Relaxed structures: CO2

In CO2, every O atom was replaced by S, Se or Te. Each began in the structure of CO2, and the atoms and the lattice relaxed within its symmetry.

CO2 (Pbcn), relaxed in rVV10 (VASP):
{"group": "Pbcn", "cell": {"a": 4.711, "b": 6.183, "c": 5.725}, "sites": [["C", "4c", 0, 0.3537, 0.75], ["O", "8d", 0.2083, 0.3546, 0.8635]]}

CS2 (Pbcn), relaxed in rVV10 (VASP):
{"group": "Pbcn", "cell": {"a": 5.77, "b": 7.518, "c": 6.95}, "sites": [["C", "4c", 0, 0.3627, 0.75], ["S", "8d", 0.2304, 0.3611, 0.8677]]}

CTe2 (Pbcn), relaxed in rVV10 (VASP):
{"group": "Pbcn", "cell": {"a": 6.446, "b": 8.258, "c": 7.644}, "sites": [["C", "4c", 0, 0.3653, 0.75], ["Te", "8d", 0.2484, 0.3561, 0.8914]]}
